Relaxed structures from a DFT study of Si on Ce's site in CeO2 (Fm-3m)

They can include metastable forms and reference structures, such as a clean host or a free molecule. Learned potentials proposed many of the starting structures, and made any amorphous part.

A periodic cell (Ce38O78Si, charge +2), relaxed in r2SCAN:
117
Lattice="-8.1565 5.4377 8.1565 -8.1565 -8.1565 5.4377 8.1565 5.4377 8.1565" pbc="T T T"
Ce -2.789 0.111 2.77
O -1.356 -1.351 3.833
O 1.344 1.344 3.908
O -4.056 -4.05 4.066
O -4.091 -1.316 4.108
O -4.098 1.392 4.092
O -1.374 1.368 4.169
Ce -5.415 -5.413 5.408
Ce -2.717 -2.707 5.431
Ce -0.004 0.003 5.413
Ce 2.699 2.712 5.388
Ce -5.446 0.01 5.458
Ce -2.731 2.742 5.466
O -7.144 -7.134 6.371
O -1.361 -1.36 6.729
O 1.344 1.356 6.713
O -6.782 -4.18 6.787
O -4.064 -4.066 6.774
O -4.081 -1.359 6.807
O -6.801 -1.344 6.803
O -4.092 1.359 6.82
O -1.367 1.364 6.828
O -6.808 1.482 6.811
O -4.15 4.08 6.794
O -1.387 4.09 6.793
O 1.354 4.076 6.788
O 4.077 4.052 6.763
Ce -8.227 -5.457 8.127
Ce -2.726 0.012 8.149
Ce 0 2.728 8.139
Ce -5.443 -2.734 8.155
Ce -8.16 0.01 8.161
Ce -5.439 2.739 8.22
Ce 2.731 5.428 8.15
O -9.519 -4.059 9.501
O -6.809 -4.101 9.508
O -4.081 -4.072 9.497
O -6.791 -1.405 9.514
O -4.076 -1.373 9.531
O -9.505 -1.288 9.52
O -1.377 -1.344 9.536
O -6.798 1.244 9.523
O -4.082 1.368 9.532
O -1.36 1.377 9.511
O 1.359 1.373 9.476
O -9.528 1.521 9.538
O -4.015 4.094 9.498
O -1.314 4.09 9.508
O 1.437 4.086 9.513
O 4.244 4.067 9.523
O -6.638 3.838 9.72
Ce 0.025 0.047 10.834
Ce -5.468 5.366 10.844
Ce -8.14 -2.716 10.867
Ce -2.719 -2.701 10.878
Ce -10.853 0.018 10.887
Ce -5.405 -0.025 10.88
Ce -8.048 2.646 10.936
Ce -2.706 2.706 10.882
Ce 2.736 2.745 10.878
Ce -0.004 5.437 10.878
O -9.473 -1.356 12.239
O -6.726 -1.37 12.245
O -3.931 -1.373 12.236
O -12.181 -1.33 12.228
O -1.35 1.293 12.223
O 1.384 1.408 12.21
O -4.085 4.061 12.216
O -1.359 4.053 12.237
O 1.36 4.098 12.238
O -4.084 6.785 12.23
O -1.353 6.802 12.23
O -6.771 1.338 12.252
O -4.063 1.342 12.26
O -9.487 1.352 12.291
O -6.801 4.065 12.325
O 1.344 6.805 12.263
O -0.956 -1.532 12.359
Ce -10.879 -2.708 13.593
Ce -8.159 -0.017 13.628
Ce -2.699 0.009 13.65
Ce -5.417 2.708 13.618
Ce 0.01 2.723 13.584
Ce -2.722 5.429 13.572
Ce 0.013 8.153 13.604
O -1.336 1.426 14.93
O -4.077 4.069 14.943
O -4.105 6.778 14.946
O -1.385 6.813 14.937
O -9.593 -1.352 14.958
O -6.864 -1.362 14.963
O -4.198 -1.369 14.951
O -12.372 -1.342 14.959
O -4.058 1.349 14.973
O -9.516 1.365 15.03
O -6.801 1.365 14.988
O -6.81 4.071 14.982
O -1.349 4.109 14.952
O 1.184 9.921 15.092
O -1.601 -1.188 15.159
O -1.374 9.511 15.19
Ce -10.907 -0.007 16.326
Ce -5.465 0.015 16.323
Ce -8.158 2.725 16.326
Ce -2.709 2.74 16.315
Ce -5.461 5.421 16.287
Ce -2.817 8.061 16.287
O -0.879 10.012 16.48
O -6.8 4.079 17.646
O -6.796 1.347 17.732
O -4.076 1.383 17.672
O -4.065 4.095 17.665
O -4.1 6.78 17.663
O -9.528 1.357 17.822
Ce -5.394 2.752 19
O -6.708 4.172 20.308
Si -7.788 3.093 21.269

A periodic cell (Ce38O78Si, charge +4), relaxed in r2SCAN:
117
Lattice="-8.1565 5.4377 8.1565 -8.1565 -8.1565 5.4377 8.1565 5.4377 8.1565" pbc="T T T"
Ce -2.766 0.009 2.775
O -1.363 1.378 3.94
O 1.383 1.43 4.019
O -4.101 -4.09 4.076
O -1.426 -1.358 4.116
O -4.104 -1.344 4.092
O -4.075 1.349 4.1
Ce -5.418 -5.461 5.378
Ce -5.455 -0.01 5.447
Ce 0.007 0.017 5.448
Ce -2.7 2.738 5.413
Ce -2.762 -2.73 5.506
Ce 2.706 2.722 5.451
O -1.33 1.363 6.73
O -6.808 -4.267 6.796
O -4.098 -4.065 6.8
O -6.824 -1.424 6.81
O -4.096 -1.353 6.829
O -6.763 1.388 6.826
O -4.026 1.357 6.793
O 1.376 1.361 6.769
O -4.141 4.071 6.75
O -1.396 4.089 6.801
O 1.326 4.09 6.801
O 4 4.078 6.822
O -1.359 -1.361 6.898
O -7.033 4.288 7.419
Ce -8.2 -0.051 8.129
Ce -5.285 2.688 8.05
Ce 0.015 2.742 8.135
Ce -8.138 -5.392 8.195
Ce -5.437 -2.713 8.166
Ce -2.681 -0.026 8.188
Ce -2.696 5.441 8.165
Ce 2.746 5.441 8.188
Si -7.905 5.157 8.503
O -8.863 4.187 9.436
O -6.905 6.113 9.401
O -9.486 -4.079 9.529
O -4.085 -4.119 9.524
O -6.803 -4.007 9.511
O -4.086 -1.423 9.541
O -9.515 -1.345 9.507
O -6.794 -1.221 9.527
O -3.987 1.286 9.489
O -1.297 1.363 9.479
O 1.404 1.376 9.505
O -4.057 4.1 9.48
O -1.329 4.07 9.523
O 1.449 4.086 9.522
O 4.29 4.095 9.537
O -9.499 1.391 9.564
O -6.732 1.49 9.599
O -1.341 -1.383 9.778
O -6.132 2.681 10.19
Ce -2.764 -2.841 10.849
Ce 0.123 0.065 10.82
Ce -8.143 -2.684 10.901
Ce -10.87 0.009 10.876
Ce -5.359 -0.033 10.935
Ce -2.697 2.692 10.854
Ce 2.753 2.733 10.877
Ce 0.018 5.419 10.897
Ce -5.339 5.434 10.963
Ce -8.268 2.665 11.074
O -9.452 -1.356 12.247
O -1.372 1.189 12.224
O 1.366 1.438 12.237
O -1.36 3.985 12.237
O -6.842 4.147 12.227
O -4.07 4.055 12.238
O -4.073 6.755 12.247
O -12.173 -1.366 12.26
O -6.676 -1.372 12.253
O -3.894 -1.343 12.255
O -9.573 1.346 12.303
O -4.104 1.37 12.251
O 1.349 4.098 12.255
O -1.358 6.758 12.272
O 1.346 6.804 12.261
O -6.856 1.322 12.37
O -0.915 -1.832 13.396
Ce -2.815 0.109 13.644
Ce -5.48 2.736 13.623
Ce -0.003 2.679 13.586
Ce -2.711 5.4 13.597
Ce -0.064 8.138 13.626
Ce -8.152 -0.021 13.665
O -1.35 -1.371 14.739
O -1.521 9.373 14.816
O -6.814 4.083 14.91
O -4.042 6.81 14.942
O -9.536 -1.377 14.98
O -6.793 -1.366 14.981
O -12.297 -1.34 14.986
O -4.071 -1.327 15.015
O -1.388 1.341 14.991
O -9.528 1.358 14.968
O -4.116 1.385 14.954
O -4.083 4.083 14.959
O -1.351 4.051 14.958
O -1.335 6.72 14.992
O -6.813 1.366 15.097
Ce -10.875 -0.016 16.307
Ce -2.731 2.726 16.336
Ce -5.411 5.453 16.287
Ce -2.696 8.122 16.266
Ce -5.462 0.007 16.381
Ce -8.162 2.712 16.364
O -9.519 1.329 17.627
O -6.78 4.09 17.586
O -4.068 1.374 17.658
O -4.079 4.097 17.695
O -4.053 6.814 17.653
O -6.806 1.37 17.912
Ce -5.434 2.805 19.037
O -6.671 4.243 20.231

A periodic cell (Ce38O78Si, charge +1, atomic moments summing to 0.9 μB), relaxed in r2SCAN:
117
Lattice="-8.1565 5.4377 8.1565 -8.1565 -8.1565 5.4377 8.1565 5.4377 8.1565" pbc="T T T"
Ce -2.695 0.067 2.717
O -1.366 -1.36 3.974
O 1.36 1.369 3.97
O -4.067 -4.069 4.066
O -4.078 -1.332 4.079
O -4.073 1.384 4.085
O -1.351 1.358 4.163
Ce -5.439 -5.434 5.41
Ce -2.712 -2.712 5.422
Ce -5.43 0.012 5.44
Ce -0.001 0.002 5.446
Ce 2.701 2.707 5.409
Ce -2.741 2.73 5.457
O -7.057 -7.248 6.525
O -6.792 -4.212 6.787
O -4.08 -4.07 6.77
O -6.79 -1.379 6.792
O -4.073 -1.358 6.795
O -1.361 -1.358 6.812
O -6.783 1.446 6.787
O -4.065 1.35 6.821
O -1.358 1.364 6.83
O 1.368 1.363 6.75
O -4.192 4.076 6.788
O -1.419 4.085 6.797
O 1.304 4.086 6.791
O 3.977 4.091 6.785
O -7.06 4.347 7.255
Ce -5.443 -2.733 8.148
Ce 0.007 2.736 8.143
Ce -8.213 -5.444 8.163
Ce -8.145 -0.001 8.159
Ce -2.719 -0.001 8.165
Ce -5.435 2.711 8.212
Si -7.979 5.335 8.263
O -9.057 4.429 9.175
O -9.526 -4.068 9.512
O -6.809 -4.087 9.511
O -4.08 -4.102 9.497
O -6.791 -1.408 9.515
O -4.086 -1.39 9.503
O -9.512 -1.306 9.518
O -6.792 1.239 9.512
O -4.062 1.345 9.547
O -1.342 1.379 9.513
O 1.375 1.374 9.494
O -9.511 1.492 9.518
O -3.949 4.087 9.499
O -1.283 4.087 9.512
O 1.453 4.09 9.513
O 4.254 4.094 9.511
O -1.362 -1.347 9.639
O -6.496 3.777 9.813
Ce -2.735 -2.802 10.829
Ce 0.054 0.055 10.826
Ce -8.149 -2.716 10.868
Ce -10.859 0.039 10.865
Ce -5.403 -0.02 10.884
Ce -8.095 2.716 10.883
Ce -2.7 2.699 10.885
Ce 2.763 2.749 10.868
Ce -5.431 5.384 10.881
Ce 0.015 5.437 10.873
O -9.483 -1.356 12.234
O -6.71 -1.356 12.234
O -3.852 -1.367 12.237
O -12.228 -1.345 12.233
O -1.35 1.219 12.228
O -9.502 1.356 12.227
O 1.384 1.427 12.218
O -1.352 4.021 12.231
O -4.075 4.055 12.231
O 1.366 4.107 12.235
O -4.074 6.774 12.229
O -1.359 6.786 12.239
O 1.355 6.807 12.231
O -6.782 1.365 12.254
O -4.078 1.355 12.273
O -6.811 4.1 12.344
O -0.712 -1.788 12.665
Ce -10.878 -2.715 13.593
Ce -5.416 -2.714 13.594
Ce -8.158 0.006 13.598
Ce -5.438 2.723 13.616
Ce 0.007 2.715 13.587
Ce -2.712 5.426 13.589
Ce -0.056 8.148 13.606
Ce -2.738 0.045 13.683
O -1.587 9.315 14.709
O -12.344 -1.342 14.947
O -9.514 1.364 14.912
O -1.344 1.454 14.946
O -1.346 4.088 14.949
O -4.06 6.81 14.934
O -9.573 -1.358 14.952
O -6.852 -1.354 14.953
O -4.182 -1.354 14.959
O -6.799 1.364 15.02
O -4.072 1.364 14.985
O -6.797 4.081 14.983
O -4.074 4.089 14.957
O -1.336 6.736 14.966
O -1.589 -1.12 15.169
Ce -2.698 8.167 16.247
Ce -10.893 -0.014 16.283
Ce -5.456 0.007 16.347
Ce -8.156 2.726 16.323
Ce -2.716 2.749 16.326
Ce -5.418 5.452 16.3
O -9.512 1.362 17.566
O -6.786 4.09 17.635
O -4.091 1.39 17.686
O -4.077 4.098 17.687
O -4.068 6.813 17.655
O -6.803 1.367 17.828
Ce -5.439 2.751 19.038
O -6.746 4.229 20.256

A periodic cell (Ce38O78Si, charge +3, atomic moments summing to 0.9 μB), relaxed in r2SCAN:
117
Lattice="-8.1565 5.4377 8.1565 -8.1565 -8.1565 5.4377 8.1565 5.4377 8.1565" pbc="T T T"
Ce -2.798 0.101 2.784
O -1.363 -1.359 3.847
O 1.34 1.34 3.895
O -4.051 -4.045 4.072
O -4.1 -1.319 4.11
O -4.105 1.385 4.091
O -1.381 1.367 4.155
Ce -5.388 -5.386 5.417
Ce -2.717 -2.706 5.435
Ce -0.014 -0.003 5.403
Ce 2.689 2.703 5.377
Ce -5.447 0.005 5.46
Ce -2.732 2.736 5.462
O -7.078 -7.065 6.342
O -1.368 -1.363 6.731
O 1.324 1.344 6.7
O -6.782 -4.158 6.787
O -4.061 -4.065 6.776
O -4.09 -1.36 6.805
O -6.813 -1.334 6.802
O -4.103 1.358 6.82
O -1.379 1.356 6.816
O -6.822 1.489 6.804
O 4.136 4.029 6.753
O -4.155 4.076 6.789
O -1.382 4.083 6.787
O 1.379 4.064 6.782
Ce -8.23 -5.458 8.123
Ce -5.459 -2.73 8.148
Ce -2.737 0.015 8.136
Ce -0.008 2.72 8.126
Ce 2.734 5.416 8.147
Ce -8.17 0.014 8.163
Ce -5.449 2.737 8.221
O -9.522 -4.063 9.492
O -6.814 -4.107 9.503
O -4.089 -4.07 9.49
O -6.802 -1.402 9.51
O -4.085 -1.379 9.529
O -1.397 -1.35 9.532
O -9.509 -1.293 9.517
O -6.811 1.251 9.523
O -4.098 1.364 9.529
O -1.375 1.372 9.499
O 1.332 1.36 9.466
O -9.554 1.51 9.544
O 4.231 4.041 9.526
O -4.045 4.087 9.496
O -1.329 4.08 9.503
O 1.427 4.075 9.506
O -6.699 3.861 9.691
Ce -2.755 -2.692 10.832
Ce 0.01 0.063 10.813
Ce -5.475 5.362 10.838
Ce -8.14 -2.723 10.863
Ce -10.851 -0.006 10.903
Ce -5.418 -0.027 10.882
Ce -2.718 2.696 10.878
Ce 2.713 2.742 10.892
Ce -0.009 5.42 10.863
Ce -8.055 2.635 10.95
O -9.465 -1.367 12.238
O -6.72 -1.384 12.245
O -3.924 -1.388 12.228
O -12.162 -1.338 12.231
O -1.357 1.279 12.213
O 1.374 1.424 12.21
O -1.368 4.042 12.231
O -4.089 4.059 12.208
O 1.351 4.099 12.236
O -4.086 6.782 12.231
O -1.35 6.788 12.221
O -9.486 1.341 12.304
O -6.774 1.328 12.252
O -4.067 1.333 12.256
O -6.801 4.054 12.312
O 1.336 6.798 12.257
O -0.912 -1.558 12.367
Ce -10.878 -2.715 13.593
Ce -8.155 -0.029 13.631
Ce -2.7 -0.001 13.647
Ce -5.417 2.695 13.612
Ce 0.003 2.725 13.579
Ce -2.731 5.414 13.56
Ce 0.024 8.114 13.558
O -4.189 -1.384 14.946
O -1.34 1.408 14.925
O -4.085 4.046 14.936
O -1.358 4.122 14.949
O -4.146 6.735 14.943
O -1.408 6.863 14.926
O -9.586 -1.362 14.954
O -6.855 -1.377 14.958
O -12.354 -1.341 14.963
O -4.056 1.33 14.965
O -6.8 1.354 14.988
O -6.825 4.055 14.97
O -1.579 -1.241 15.132
O -9.516 1.356 15.053
O 1.168 9.967 15.101
O -1.352 9.508 15.489
Ce -10.91 -0.022 16.321
Ce -5.463 0.006 16.311
Ce -8.165 2.714 16.322
Ce -2.712 2.732 16.31
Ce -5.496 5.383 16.277
Ce -2.917 7.96 16.322
O -0.828 10.062 16.593
O -6.818 4.059 17.629
O -6.798 1.327 17.731
O -4.075 1.372 17.664
O -4.072 4.069 17.66
O -4.148 6.732 17.684
O -9.534 1.348 17.877
Ce -5.375 2.74 18.98
O -6.653 4.228 20.258
Si -7.673 3.206 21.216

A periodic cell (Ce19O40Si), relaxed in r2SCAN:
60
Lattice="-2.7188 5.4377 8.1565 8.1565 5.4377 2.7188 -8.1565 5.4377 -2.7188" pbc="T T T"
O -4.188 4.025 -1.327
O -6.515 7.057 -1.1
Ce -2.729 2.697 -0.042
Ce 0.012 5.412 0.012
Ce -5.434 5.467 -0.004
Si 0.012 10.845 0.01
Ce -2.679 8.142 0.058
O 1.005 9.886 0.99
O -1.34 3.861 1.332
O -4.071 6.803 1.33
O -4.079 4.076 1.418
O 1.399 4.211 1.367
O -1.345 6.607 1.4
O 3.993 6.735 1.392
O 1.331 6.957 1.367
O -4.147 9.539 1.354
O -6.799 6.715 1.455
O -1.593 9.199 1.641
Ce 0.06 2.675 2.708
Ce -2.722 5.373 2.729
Ce 2.731 5.444 2.745
Ce -5.423 8.126 2.731
Ce -2.689 10.788 2.724
Ce -0.042 8.121 2.755
O 7.196 6.373 3.724
O -9.258 9.198 3.822
O -1.369 4.082 3.993
O -4.047 6.714 4.007
O 1.386 9.45 3.962
O -1.366 12.229 3.97
O 1.333 4.016 4.099
O 1.42 6.74 4.105
O 4.219 6.804 4.104
O -6.701 9.538 4.107
O -4.025 9.453 4.085
O -4.117 12.177 4.076
O -1.327 6.789 4.212
O -1.324 9.518 4.189
Ce 2.731 8.129 5.449
Ce 0.027 10.811 5.448
Ce -5.425 10.88 5.439
Ce -2.653 13.556 5.426
Ce -0.004 5.35 5.46
Ce -2.752 8.115 5.472
O -4.334 7.057 6.56
O 1.246 6.804 6.798
O -1.353 9.3 6.849
O 1.384 9.513 6.76
O -4.091 9.649 6.813
O -1.35 12.044 6.78
O -6.688 12.174 6.787
O 1.379 12.24 6.849
O -4.026 12.394 6.816
O 4.079 9.45 6.936
O -1.731 6.373 7.176
Ce -0.013 13.578 8.121
Ce 0.036 8.135 8.222
Ce 2.739 10.903 8.182
O 1.493 9.464 9.509
O 4.456 9.885 9.909

A periodic cell (Ce38O78Si, charge +2), relaxed in r2SCAN:
117
Lattice="-8.1565 5.4377 8.1565 -8.1565 -8.1565 5.4377 8.1565 5.4377 8.1565" pbc="T T T"
O -1.383 -1.283 1.189
Ce -2.745 -0.004 2.734
O -1.375 -1.371 4.026
O -1.394 1.371 4.006
O -4.077 -4.065 4.066
O -4.088 -1.334 4.091
O 1.336 1.348 4.134
O -4.107 1.381 4.096
Ce -5.443 -5.428 5.424
Ce -2.739 -2.721 5.44
Ce -5.445 0.025 5.435
Ce -0.011 0.004 5.41
Ce -2.725 2.73 5.417
Ce 2.694 2.733 5.432
O -4.083 -4.075 6.793
O -6.816 -3.957 6.781
O -4.082 -1.356 6.793
O -1.36 -1.365 6.805
O -6.807 -1.225 6.802
O -4.073 1.357 6.821
O -1.366 1.356 6.751
O 1.336 1.36 6.809
O -6.812 1.6 6.806
O -4.268 4.077 6.79
O -1.433 4.076 6.788
O 1.331 4.085 6.793
O 4.068 4.068 6.789
O -6.599 -6.576 6.962
Ce -8.105 -5.45 8.128
O -7.315 4.839 8.094
Ce -5.444 -2.692 8.15
Ce -8.165 0.025 8.166
Ce -2.7 -0.011 8.153
Ce -5.356 2.674 8.207
Ce -0.013 2.704 8.151
Si 7.313 5.311 8.154
Ce 2.718 5.435 8.16
O -6.885 4.227 9.349
O -9.506 -4.065 9.515
O -6.792 -4.071 9.501
O -4.086 -4.062 9.507
O -4.083 -1.357 9.517
O -9.508 -1.331 9.505
O -6.807 -1.322 9.516
O -4.069 1.347 9.515
O 1.363 1.347 9.523
O -9.516 1.398 9.521
O -1.351 1.35 9.496
O -4.108 4.05 9.529
O -1.37 4.072 9.512
O 1.351 4.075 9.506
O 4.068 4.073 9.522
O -1.364 -1.376 9.569
O -6.781 1.423 9.555
Ce -2.746 -2.732 10.848
Ce -8.16 -2.711 10.864
Ce -10.858 0.009 10.883
Ce -5.434 -0.005 10.896
Ce 0.059 -0.021 10.886
Ce -8.191 2.709 10.889
Ce -2.71 2.702 10.879
Ce 2.705 2.72 10.88
Ce 0.006 5.423 10.857
Ce -5.414 5.526 10.869
O -6.798 4.06 12.087
O -12.137 -1.359 12.226
O -9.464 -1.356 12.234
O -6.753 -1.363 12.24
O -4.015 -1.356 12.232
O -1.375 1.256 12.219
O -9.511 1.367 12.235
O -4.085 1.362 12.233
O 1.334 1.42 12.241
O -1.361 4.033 12.228
O -4.073 4.091 12.242
O 1.361 4.107 12.237
O -4.093 6.819 12.217
O -1.377 6.771 12.229
O 1.321 6.808 12.229
O -6.812 1.355 12.275
O -1.215 -1.631 12.402
Ce -0.092 8.095 13.537
Ce -10.867 -2.714 13.594
Ce -8.146 -0.01 13.61
Ce -2.712 -0.008 13.597
Ce -5.435 2.721 13.579
Ce 0.004 2.726 13.586
Ce -2.742 5.404 13.582
O -1.22 -1.617 14.787
O -12.157 -1.375 14.929
O -9.478 -1.361 14.948
O -1.371 1.268 14.949
O -4.082 1.351 14.937
O -6.813 4.077 14.854
O -4.083 4.064 14.946
O -4.105 6.783 14.928
O -1.392 6.784 14.936
O -6.752 -1.361 14.953
O -4.023 -1.348 14.98
O -9.518 1.365 14.958
O -1.356 4.053 14.954
O -6.798 1.363 15.062
O -1.342 9.576 15.066
Ce -10.888 0.003 16.287
Ce -5.434 0.013 16.337
Ce -8.168 2.721 16.32
Ce -2.703 2.707 16.297
Ce -5.456 5.447 16.274
Ce -2.786 8.107 16.302
O -6.8 4.068 17.549
O -4.067 1.389 17.648
O -9.541 1.326 17.689
O -4.068 4.102 17.661
O -4.082 6.797 17.653
O -6.818 1.365 17.939
Ce -5.375 2.848 18.983
O -6.6 4.246 20.179

A periodic cell (Ce19O40Si, charge +2), relaxed in r2SCAN:
60
Lattice="-2.7188 5.4377 8.1565 8.1565 5.4377 2.7188 -8.1565 5.4377 -2.7188" pbc="T T T"
O -4.269 4.086 -1.343
O -6.687 7.021 -1.237
O -0.878 0.957 -0.012
Ce -2.853 2.855 0.023
Ce -5.525 5.535 -0.048
Ce -2.81 8.082 -0.022
Si -0.419 10.204 0.189
O 0.976 9.76 0.891
O -1.399 4.128 1.302
O 1.363 4.227 1.321
O -1.364 6.848 1.304
O 1.424 6.939 1.339
O -4.115 9.531 1.324
O -1.458 9.596 1.305
O -4.118 4.124 1.373
O -6.82 6.827 1.389
O -4.107 6.823 1.385
Ce 0.074 2.821 2.705
Ce -2.733 5.454 2.716
Ce 2.741 5.483 2.682
Ce -0.012 8.133 2.697
Ce -5.448 8.178 2.726
Ce -2.815 10.876 2.749
O -9.293 9.343 3.798
O 1.328 9.532 3.894
O -1.393 4.129 3.961
O -1.369 6.829 3.974
O 1.351 6.825 4.044
O 6.827 6.836 4.032
O -4.047 9.521 4.047
O -1.366 9.521 4.037
O -4.1 12.226 4.046
O -1.383 12.261 3.964
O 1.378 4.112 4.056
O 4.072 6.838 4.061
O -6.714 9.521 4.082
O -4.096 6.784 4.289
Ce -0.019 5.466 5.42
Ce -2.62 8.196 5.392
Ce 2.68 8.16 5.411
Ce -5.46 10.875 5.414
Ce -0.027 10.899 5.365
Ce -2.653 13.591 5.368
O -1.317 6.887 6.639
O 1.318 9.53 6.7
O -1.392 12.199 6.743
O 1.372 6.804 6.795
O -4.163 9.362 6.762
O 4.026 9.496 6.838
O -1.409 9.559 6.761
O -6.792 12.21 6.791
O -4.116 12.234 6.755
O 1.331 12.22 6.767
Ce -0.012 13.627 8.039
Ce -0.072 8.126 8.095
Ce 2.626 10.817 8.051
Ce -2.737 10.905 8.115
O 1.422 9.485 9.455
O 1.569 12.233 9.48
O 4.39 9.613 9.68

A periodic cell (Ce19O40Si, charge +2), relaxed in r2SCAN:
60
Lattice="-2.7188 5.4377 8.1565 8.1565 5.4377 2.7188 -8.1565 5.4377 -2.7188" pbc="T T T"
O -7.577 5.496 -1.893
O -4.099 4.066 -1.318
O -4.286 6.806 -1.337
Ce -2.659 2.712 0.066
Ce -5.343 5.405 0.075
Ce -2.726 8.164 0.068
O -6.759 6.84 1.155
O 1.264 9.691 1.231
O -1.303 6.785 1.335
O -4.152 9.518 1.311
O 1.398 3.933 1.353
O -4.018 4.083 1.407
O -1.325 4.175 1.359
O -4.043 6.793 1.42
O 1.456 6.853 1.353
O -1.553 9.364 1.552
Ce 2.737 5.439 2.703
Ce -5.431 8.203 2.701
Ce -0.054 8.184 2.719
Ce -2.696 10.896 2.699
Ce -0.087 2.807 2.762
Ce -2.693 5.475 2.756
O 4.035 6.791 4.018
O 1.421 9.537 4.008
O -9.687 9.85 4.002
O -1.361 4.091 4.071
O 1.342 4.143 4.09
O -1.367 6.831 4.051
O 1.35 6.84 4.066
O -6.847 9.529 4.097
O -4.089 9.549 4.06
O -1.306 9.55 4.137
O -4.022 12.255 4.056
O -1.326 12.256 4.141
O -4.089 6.844 4.155
O 6.666 7.001 4.236
Ce 0.056 5.545 5.417
Ce -2.642 8.22 5.449
Ce 2.761 8.153 5.411
Ce -5.434 10.87 5.435
Ce 0.028 10.929 5.384
Ce -2.724 13.562 5.407
O -1.121 7.041 6.706
O 1.397 9.562 6.727
O 1.36 12.27 6.725
O 1.494 6.821 6.797
O -4.065 9.44 6.797
O -1.331 9.696 6.803
O -4.144 12.22 6.768
O -1.357 12.408 6.814
O -3.643 6.544 6.918
O 4.092 9.535 6.884
Si -2.784 5.233 7.419
Ce 0.105 8.267 8.047
Ce 2.743 10.905 8.117
Ce 0.071 13.595 8.131
Ce -2.706 10.905 8.156
O 1.522 12.263 9.445
O 1.458 9.548 9.451
O 4.215 9.535 9.755

A periodic cell (Ce38O78Si, charge +4), relaxed in r2SCAN:
117
Lattice="-8.1565 5.4377 8.1565 -8.1565 -8.1565 5.4377 8.1565 5.4377 8.1565" pbc="T T T"
O -1.381 -1.255 1.237
Ce -2.751 -0.028 2.759
O -4.026 -4.071 4
O -4.086 -1.358 4.091
O -1.361 -1.377 4.065
O -4.113 1.347 4.098
O 1.318 1.315 4.057
O -1.424 1.359 4.074
Ce -5.288 -5.413 5.228
Ce -5.45 -0.023 5.428
Ce -0.001 -0.002 5.431
Ce 2.692 2.745 5.425
Ce -2.706 -2.71 5.464
Ce -2.743 2.724 5.462
O -9.148 -7.031 6.719
O -4.013 -4.05 6.732
O -6.751 -4.254 6.816
O -6.801 -1.471 6.793
O -4.069 -1.354 6.824
O -1.337 -1.365 6.829
O -4.072 1.342 6.811
O -1.354 1.347 6.784
O -6.786 1.371 6.789
O 1.35 1.366 6.772
O -4.095 4.048 6.783
O -1.357 4.077 6.808
O 1.38 4.084 6.807
O 4.096 4.075 6.782
O -6.81 4.253 7.076
O -6.212 -5.5 7.342
Ce -8.141 -0.002 8.144
Ce -5.345 2.638 8.12
Ce -2.692 5.423 8.144
Ce -5.376 -2.694 8.199
Ce -2.677 -0.019 8.171
Ce -0.004 2.712 8.15
Si 7.353 5.327 8.198
Ce -8.296 -5.43 8.283
O -7.265 4.926 8.3
O -9.55 -4.073 9.545
O -4.078 -4.071 9.498
O -4.059 -1.377 9.535
O -9.483 -1.346 9.48
O -6.76 -1.249 9.507
O -4.045 1.329 9.506
O 1.374 1.343 9.511
O -9.503 1.376 9.521
O -1.334 1.353 9.519
O -6.782 1.573 9.535
O -4.258 4.039 9.542
O -1.429 4.069 9.521
O 1.336 4.079 9.508
O 4.064 4.073 9.523
O -6.839 -4.015 9.551
O -1.342 -1.372 9.61
Ce -10.825 -0.011 10.825
Ce 2.706 2.736 10.842
Ce -8.138 -2.692 10.896
Ce -2.715 -2.73 10.882
Ce -5.413 0.015 10.894
Ce 0.071 -0.015 10.873
Ce -8.222 2.651 10.936
Ce -2.715 2.692 10.862
Ce 0.006 5.445 10.869
Ce -5.311 5.483 10.955
O -6.774 4.066 11.941
O -12.107 -1.378 12.186
O -9.451 -1.359 12.23
O -6.738 -1.358 12.238
O -4.015 -1.33 12.236
O -1.354 1.272 12.228
O -9.492 1.355 12.243
O -4.065 1.38 12.231
O 1.371 1.451 12.241
O -1.362 4.027 12.229
O -4.068 4.126 12.231
O 1.336 4.111 12.23
O -4.084 6.808 12.21
O -1.369 6.784 12.24
O 1.328 6.807 12.239
O -6.803 1.354 12.272
O -1.26 -1.615 12.481
Ce -0.042 2.741 13.529
Ce -5.422 -2.716 13.592
Ce -8.126 -0.016 13.62
Ce -2.699 0.002 13.598
Ce -5.424 2.704 13.586
Ce -2.705 5.435 13.601
Ce -0.033 8.137 13.595
O -6.791 4.076 14.813
O -12.227 -1.428 14.907
O -4.072 1.353 14.926
O -4.07 4.069 14.937
O -1.342 4.084 14.928
O -4.09 6.798 14.91
O -9.497 -1.358 14.952
O -6.735 -1.364 14.958
O -3.936 -1.36 14.975
O -1.363 1.313 14.974
O -9.485 1.356 14.981
O -6.775 1.362 15.029
O -1.363 6.812 14.951
O -1.294 9.589 15.127
Ce -10.869 0.01 16.285
Ce -5.426 0 16.345
Ce -8.145 2.703 16.328
Ce -2.732 2.724 16.294
Ce -5.435 5.445 16.268
Ce -2.769 8.114 16.303
O -4.082 1.374 17.65
O -6.787 4.059 17.555
O -4.061 4.09 17.645
O -4.072 6.793 17.622
O -9.528 1.329 17.726
O -6.796 1.341 17.832
Ce -5.397 2.785 18.997
O -6.575 4.275 20.198
